Relaxed structures: SnGeO2

A uniaxial stress strained SnGeO2 along [110]. Positive strain is tensile. The atoms and the rest of the lattice relaxed, so that the only stress is the imposed one.

SnGeO2 (P4/nmm), relaxed in optB88-vdW (CP2K):
{"group": "P4/nmm", "origin": 2, "cell": {"a": 3.782, "c": 9.61}, "sites": [["Ge", "2c", 0.25, 0.25, 0.6033], ["O", "2a", 0.25, 0.75, 0], ["O", "2b", 0.25, 0.75, 0.5], ["Sn", "2c", 0.25, 0.25, 0.1261]]}

SnGeO2 (P4/nmm), +1% uniaxial strain along [110], relaxed in rev-vdW-DF2 (VASP):
{"group": "Cmme", "cell": {"a": 5.275, "b": 5.327, "c": 9.196}, "sites": [["Ge", "4g", 0, 0.25, 0.3932], ["O", "4a", 0.25, 0, 0], ["O", "4b", 0.25, 0, 0.5], ["Sn", "4g", 0, 0.25, 0.87]]}

SnGeO2 (P4/nmm), +1% uniaxial strain along [110], relaxed in optB88-vdW (CP2K):
{"group": "Cmme", "cell": {"a": 5.35, "b": 5.403, "c": 9.573}, "sites": [["Ge", "4g", 0, 0.25, 0.397], ["O", "4a", 0.25, 0, 0], ["O", "4b", 0.25, 0, 0.5], ["Sn", "4g", 0, 0.25, 0.874]]}

SnGeO2 (P4/nmm), +2% uniaxial strain along [110], relaxed in rev-vdW-DF2 (VASP):
{"group": "Cmme", "cell": {"a": 5.276, "b": 5.38, "c": 9.17}, "sites": [["Ge", "4g", 0, 0.25, 0.3936], ["O", "4a", 0.25, 0, 0], ["O", "4b", 0.25, 0, 0.5], ["Sn", "4g", 0, 0.25, 0.8702]]}

SnGeO2 (P4/nmm), +2% uniaxial strain along [110], relaxed in optB88-vdW (CP2K):
{"group": "Cmme", "cell": {"a": 5.352, "b": 5.456, "c": 9.537}, "sites": [["Ge", "4g", 0, 0.25, 0.3974], ["O", "4a", 0.25, 0, 0], ["O", "4b", 0.25, 0, 0.5], ["Sn", "4g", 0, 0.25, 0.8742]]}

SnGeO2 (P4/nmm), +3% uniaxial strain along [110], relaxed in rev-vdW-DF2 (VASP):
{"group": "Cmme", "cell": {"a": 5.278, "b": 5.433, "c": 9.142}, "sites": [["Ge", "4g", 0, 0.25, 0.3941], ["O", "4a", 0.25, 0, 0], ["O", "4b", 0.25, 0, 0.5], ["Sn", "4g", 0, 0.25, 0.8705]]}

SnGeO2 (P4/nmm), +3% uniaxial strain along [110], relaxed in optB88-vdW (CP2K):
{"group": "Cmme", "cell": {"a": 5.354, "b": 5.51, "c": 9.504}, "sites": [["Ge", "4g", 0, 0.25, 0.3978], ["O", "4a", 0.25, 0, 0], ["O", "4b", 0.25, 0, 0.5], ["Sn", "4g", 0, 0.25, 0.8743]]}

SnGeO2 (P4/nmm), +3% uniaxial strain along [110], other dimensions held, relaxed in rev-vdW-DF2 (VASP):
{"group": "Cmme", "cell": {"a": 5.274, "b": 5.433, "c": 9.223}, "sites": [["Ge", "4g", 0, 0.25, 0.3948], ["O", "4a", 0.25, 0, 0], ["O", "4b", 0.25, 0, 0.5], ["Sn", "4g", 0, 0.25, 0.8714]]}

SnGeO2 (P4/nmm), +3% uniaxial strain along [110], other dimensions held, relaxed in optB88-vdW (CP2K):
{"group": "Cmme", "cell": {"a": 5.349, "b": 5.51, "c": 9.61}, "sites": [["Ge", "4g", 0, 0.25, 0.3987], ["O", "4a", 0.25, 0, 0], ["O", "4b", 0.25, 0, 0.5], ["Sn", "4g", 0, 0.25, 0.8755]]}
